Relaxed structures: IrRh

A uniaxial stress strained IrRh along [001]. Positive strain is tensile. Indices refer to the conventional cell of the ordered crystal (Pmmm). On the cubic axes of the simpler crystal in which Rh and Ir aren't told apart, [001] is of the type <110>. The atoms and the rest of the lattice relaxed, so that the only stress is the imposed one.

IrRh (Pmmm), relaxed in r2SCAN (VASP):
{"group": "Pmmm", "cell": {"a": 2.707, "b": 3.831, "c": 8.116}, "sites": [["Ir", "1c", 0, 0, 0.5], ["Ir", "2t", 0.5, 0.5, 0.3322], ["Rh", "1f", 0.5, 0.5, 0], ["Rh", "2q", 0, 0, 0.1663]]}

IrRh (Pmmm), -0.5% uniaxial strain along [001], relaxed in r2SCAN (VASP):
{"group": "Pmmm", "cell": {"a": 2.709, "b": 3.838, "c": 8.075}, "sites": [["Ir", "1c", 0, 0, 0.5], ["Ir", "2t", 0.5, 0.5, 0.3321], ["Rh", "1f", 0.5, 0.5, 0], ["Rh", "2q", 0, 0, 0.1661]]}

IrRh (Pmmm), -0.5% uniaxial strain along [001], relaxed in PBE (Quantum ESPRESSO):
{"group": "Pmmm", "cell": {"a": 2.724, "b": 3.861, "c": 8.122}, "sites": [["Ir", "1c", 0, 0, 0.5], ["Ir", "2t", 0.5, 0.5, 0.3326], ["Rh", "1f", 0.5, 0.5, 0], ["Rh", "2q", 0, 0, 0.1667]]}

IrRh (Pmmm), -1% uniaxial strain along [001], relaxed in r2SCAN (VASP):
{"group": "Pmmm", "cell": {"a": 2.71, "b": 3.845, "c": 8.034}, "sites": [["Ir", "1c", 0, 0, 0.5], ["Ir", "2t", 0.5, 0.5, 0.332], ["Rh", "1f", 0.5, 0.5, 0], ["Rh", "2q", 0, 0, 0.166]]}

IrRh (Pmmm), -1% uniaxial strain along [001], relaxed in PBE (Quantum ESPRESSO):
{"group": "Pmmm", "cell": {"a": 2.725, "b": 3.868, "c": 8.081}, "sites": [["Ir", "1c", 0, 0, 0.5], ["Ir", "2t", 0.5, 0.5, 0.3325], ["Rh", "1f", 0.5, 0.5, 0], ["Rh", "2q", 0, 0, 0.1665]]}

IrRh (Pmmm), -1.5% uniaxial strain along [001], relaxed in r2SCAN (VASP):
{"group": "Pmmm", "cell": {"a": 2.711, "b": 3.852, "c": 7.994}, "sites": [["Ir", "1c", 0, 0, 0.5], ["Ir", "2t", 0.5, 0.5, 0.3319], ["Rh", "1f", 0.5, 0.5, 0], ["Rh", "2q", 0, 0, 0.1659]]}

IrRh (Pmmm), -1.5% uniaxial strain along [001], relaxed in PBE (Quantum ESPRESSO):
{"group": "Pmmm", "cell": {"a": 2.727, "b": 3.875, "c": 8.04}, "sites": [["Ir", "1c", 0, 0, 0.5], ["Ir", "2t", 0.5, 0.5, 0.3324], ["Rh", "1f", 0.5, 0.5, 0], ["Rh", "2q", 0, 0, 0.1664]]}

IrRh (Pmmm), -1.5% uniaxial strain along [001], other dimensions held, relaxed in r2SCAN (VASP):
{"group": "Pmmm", "cell": {"a": 2.707, "b": 3.831, "c": 7.994}, "sites": [["Ir", "1c", 0, 0, 0.5], ["Ir", "2t", 0.5, 0.5, 0.3319], ["Rh", "1f", 0.5, 0.5, 0], ["Rh", "2q", 0, 0, 0.1658]]}

IrRh (Pmmm), -1.5% uniaxial strain along [001], other dimensions held, relaxed in PBE (Quantum ESPRESSO):
{"group": "Pmmm", "cell": {"a": 2.723, "b": 3.854, "c": 8.04}, "sites": [["Ir", "1c", 0, 0, 0.5], ["Ir", "2t", 0.5, 0.5, 0.3324], ["Rh", "1f", 0.5, 0.5, 0], ["Rh", "2q", 0, 0, 0.1663]]}
